W3MoS7O (Pm)

This crystal was built from W3MoS8 (Pmm2; itself made from WS2 by substitution) by replacing 12.5% of the S by O in an ordered pattern.

Method
r2SCAN+D3(BJ): meta-GGA DFT (our DFT code), gave the structure
HSE06+D3(BJ): hybrid DFT (our DFT code), relaxed for itself

Computing times, on virtual CPUs of a shared AMD EPYC server
Method | k-points | One run
r2SCAN+D3(BJ) (our DFT code) | 8×2×5 | 81 s on 1 CPU
r2SCAN (VASP) | 8×2×5 | not given
HLE17 (VASP) | 8×2×5 | not given
MN15 (VASP) | 5×1×3 | not given
HSE06+D3(BJ) (our DFT code) | 6×2×4 | 1.7 min on 2 CPUs
One run is the wall time to compute the 12-atom cell from scratch, at fixed geometry with those k-points, plus any analysis of its bands, orbitals and charges, which differs between methods. Semilocal runs correct the energies, forces and stresses of HSE06+D3(BJ) (our DFT code) for a coarse k-mesh, and a single run's time leaves them out.

Spin-orbit coupling is left out of the properties listed below, though the crystal holds W. The formation energy's elemental references include the S8 molecule. HSE06+D3(BJ) (our DFT code): In tests on layered crystals, this functional made a layer's own lattice about 1% too small, and put the layers about 3% too close. The HSE06+D3(BJ) k-mesh is coarse, which can put its gap about 0.05 eV off.

Structure
data_W3MoS7O
_symmetry_space_group_name_H-M 'Pm'
_symmetry_Int_Tables_number 6
_cell_length_a 5.392
_cell_length_b 3.12
_cell_length_c 12.356
_cell_angle_alpha 90
_cell_angle_beta 90.41
_cell_angle_gamma 90
loop_
_atom_site_label
_atom_site_fract_x
_atom_site_fract_y
_atom_site_fract_z
O1 0.6754 0 0.5959
S1 0.8322 0.5 0.1275
S2 0.6724 0 0.3754
S3 0.8267 0.5 0.8718
S4 0.1706 0.5 0.6348
S5 0.3314 0 0.1276
S6 0.1633 0.5 0.3822
S7 0.3285 0 0.8722
Mo1 0.344 0 0.5067
W1 0.6634 0 0
W2 0.8291 0.5 0.5063
W3 0.163 0.5 0.9996

Stability
At 0 K, r2SCAN+D3(BJ) finds no imaginary vibration at the zone centre. Its r2SCAN+D3(BJ) energy of mixing from W3MoS8 and W3MoO8 in the Pmm2 structure is +44 meV/atom.

Properties
Method | Band gap (eV) | Formation energy (eV/atom) | Volume per atom (Å³) | Bulk modulus (GPa)
r2SCAN+D3(BJ) | 0.81 | −1.103 | 17.32 | n/a
HSE06+D3(BJ) | 1.23 | −1.088 | 16.17 | 79

In r2SCAN+D3(BJ) the gap is indirect; the valence edge is mainly W d and S p; the conduction edge is mainly Mo d and W d. MN15 typically makes a semiconductor's gap 1.1 eV too wide. The hybrid MN15 in the program VASP disagrees on the band gap, giving 2.53 eV.